Pb2CGe (Pm)

Pb2CGe was built from Si2CGe (Pm; itself made from Si by substitution) by replacing Si by Pb.

Method
PBEsol: plane-wave DFT (VASP), gave the structure
PET-OMat-S: machine-learned potential, relaxed for itself

Computing times, on virtual CPUs of a shared server
Method | k-points | One run
PBEsol (VASP) | 6×9×5 | 2.4 min on 6 CPUs
PET-OMat-S | n/a | under 1 s on 1 CPU
One run is the wall time to compute the 8-atom cell from scratch, at fixed geometry with those k-points, plus any analysis of its bands, orbitals and charges, which differs between methods.

An atom moved by 1.2 Å as the cell relaxed, so its bonds may not be those that it was built with. The cell's proportions changed by 80% as it relaxed. A machine-learned potential finds that this structure, once disturbed, distorts and gains at least 313 meV per atom. The density of states is a broadened average over interpolated bands, and can be 20% or more from the value at the Fermi level itself. The formation energy's elemental references include diamond-cubic C.

Structure
The crystal is monoclinic, Pm (No. 6), with a = 7.818 Å, b = 2.876 Å, c = 7.855 Å, β = 100.9°. Its sites are C 1a (0.510, 0, 0.165), 1b (0.577, 1/2, 0.229); Pb 1a (0.197, 0, 0.232), 1a (0.832, 0, 0.923), 1b (0.540, 1/2, 0.559), 1b (0.091, 1/2, 0.663); Ge 1b (0.833, 1/2, 0.323), 1a (0.420, 0, 0.907).

Properties
Method | Formation energy (eV/atom) | Volume per atom (Å³) | Density of states at E_F (states/eV per atom)
PBEsol | 0.596 | 21.68 | 0.32
PET-OMat-S | 0.616 | 23.08 | n/a

It has no band gap in PBEsol. With 7×12×7 k-points in place of 6×9×5, PBEsol gives a density of states at E_F of 0.38 states/eV per atom. Local-orbital rev-vdW-DF2 in the program CP2K has no result, as its relaxation didn't settle in 14 steps.

Stability
At 0 K, PET-OMat-S finds almost no stiffness against one strain. In PBEsol it is unstable against its elements.